Relaxed structures: SrF2

Films of SrF2 with (111) faces were cut to different thicknesses. Each has the bulk's composition, and bare surfaces. The in-plane lattice was held at the bulk's, and all atoms relaxed.

The (111) surface of SrF2 (Fm-3m), 6.7 Å film, relaxed in PBEsol (GPAW):
6
Lattice="4.0761 0 0 -2.038 3.53 0 0 0 17.9922" pbc="T T F"
F 0 0 6.531
Sr 0 2.353 7.342
F 2.038 1.177 8.199
F 0 2.353 9.793
Sr 2.038 1.177 10.65
F 0 0 11.461

The (111) surface of SrF2 (Fm-3m), 6.7 Å film, relaxed in PBEsol+D3(BJ) (SIESTA):
6
Lattice="4.0511 0 0 -2.0256 3.5084 0 0 0 17.9922" pbc="T T F"
F 0 0 6.524
Sr 0 2.339 7.344
F 2.026 1.169 8.202
F 0 2.339 9.79
Sr 2.026 1.169 10.648
F 0 0 11.468

The (111) surface of SrF2 (Fm-3m), 10.0 Å film, relaxed in PBEsol+D3(BJ) (SIESTA):
9
Lattice="4.0511 0 0 -2.0256 3.5084 0 0 0 21.3203" pbc="T T F"
F 0 0 6.529
Sr 0 2.339 7.349
F 2.026 1.169 8.193
F 0 2.339 9.815
Sr 2.026 1.169 10.66
F 0 0 11.505
F 2.026 1.169 13.127
Sr 0 0 13.971
F 0 2.339 14.791

The (111) surface of SrF2 (Fm-3m), 13.3 Å film, relaxed in PBEsol+D3(BJ) (SIESTA):
12
Lattice="4.0511 0 0 -2.0256 3.5084 0 0 0 24.6484" pbc="T T F"
F 0 0 6.537
Sr 0 2.339 7.357
F 2.026 1.169 8.201
F 0 2.339 9.821
Sr 2.026 1.169 10.665
F 0 0 11.495
F 2.026 1.169 13.153
Sr 0 0 13.983
F 0 2.339 14.827
F 0 0 16.447
Sr 0 2.339 17.292
F 2.026 1.169 18.111

The (111) surface of SrF2 (Fm-3m), 16.6 Å film, relaxed in PBEsol+D3(BJ) (SIESTA):
15
Lattice="4.0511 0 0 -2.0256 3.5084 0 0 0 27.9765" pbc="T T F"
F 0 0 6.548
Sr 0 2.339 7.368
F 2.026 1.169 8.212
F 0 2.339 9.832
Sr 2.026 1.169 10.676
F 0 0 11.505
F 2.026 1.169 13.161
Sr 0 0 13.988
F 0 2.339 14.816
F 0 0 16.472
Sr 0 2.339 17.301
F 2.026 1.169 18.145
F 0 2.339 19.765
Sr 2.026 1.169 20.609
F 0 0 21.428
